Relaxed structures: MnNiP

The amount of Se in MnNiP was varied, by putting it in place of one P atom (next to 3 Mn and 6 Ni) in cells of 27 and 18 atoms. In each cell the atoms and the lattice relaxed.

Se substituting for P (next to 3 Mn and 6 Ni) in MnNiP (P-62m), 11.1% Se, spin-polarized, relaxed in PBEsol (Quantum ESPRESSO):
{"group": "R3m", "cell": {"a": 10.067, "c": 10.28}, "sites": [["Mn", "9b", 0.0639, 0.532, 0.668], ["Mn", "9b", 0.0664, 0.5332, 0.3324], ["Mn", "9b", 0.0678, 0.5339, 0.9998], ["Ni", "9b", 0.1711, 0.0856, 0.5004], ["Ni", "9b", 0.1757, 0.0878, 0.8272], ["Ni", "9b", 0.1761, 0.088, 0.1722], ["P", "3a", 0, 0, 0.3344], ["P", "3a", 0, 0, 0.6656], ["P", "18c", 0.0012, 0.3344, 0.1667], ["Se", "3a", 0, 0, 0.9998]]}

Se substituting for P (next to 3 Mn and 6 Ni) in MnNiP (P-62m), 16.7% Se, spin-polarized, relaxed in PBEsol (Quantum ESPRESSO):
{"group": "P-62m", "cell": {"a": 5.827, "c": 6.877}, "sites": [["Mn", "3f", 0, 0.5946, 0], ["Mn", "3g", 0, 0.6018, 0.5], ["Ni", "6i", 0, 0.2636, 0.2584], ["P", "1b", 0, 0, 0.5], ["P", "4h", "1/3", "2/3", 0.2506], ["Se", "1a", 0, 0, 0]]}
